W2SnS6 (P3m1)

The starting structure is that of WS2 (R3m), with 1/3 of the W replaced by Sn in one ordered arrangement.

Method
The geometry is from PBE+D3(BJ) (VASP, 450 eV cutoff) under symmetry constraints.

Computing times, on virtual CPUs of a shared server
Method | k-points | One run
PBE+D3(BJ) (VASP) | 11×11×2 | 2.8 min on 1 CPU
r2SCAN+rVV10 (VASP) | 11×11×2 | 8.2 min on 2 CPUs
One run is the wall time to compute the 9-atom cell from scratch, at fixed geometry with those k-points, plus any analysis of its bands, orbitals and charges, which differs between methods.

The density of states is a broadened average over interpolated bands, and can be 20% or more from the value at the Fermi level itself. The formation energy's elemental references include the S8 molecule.

Structure
Trigonal, P3m1 (No. 156), with a = 3.293 Å, c = 17.998 Å
S 1a (0, 0, 0.4260), 1a (0, 0, 0.2419), 1c (2/3, 1/3, 0.0829), 1c (2/3, 1/3, 0.9132), 1b (1/3, 2/3, 0.7549), 1b (1/3, 2/3, 0.5853)
Sn 1b (1/3, 2/3, 0.3339)
W 1a (0, 0, 0.9979), 1c (2/3, 1/3, 0.6701)

Properties
Method | Formation energy (eV/atom) | Volume per atom (Å³) | Density of states at E_F (states/eV per atom)
PBE+D3(BJ) | −0.609 | 18.79 | 0.07

It has no band gap in PBE+D3(BJ), and the states at the Fermi level are mainly S p and W d.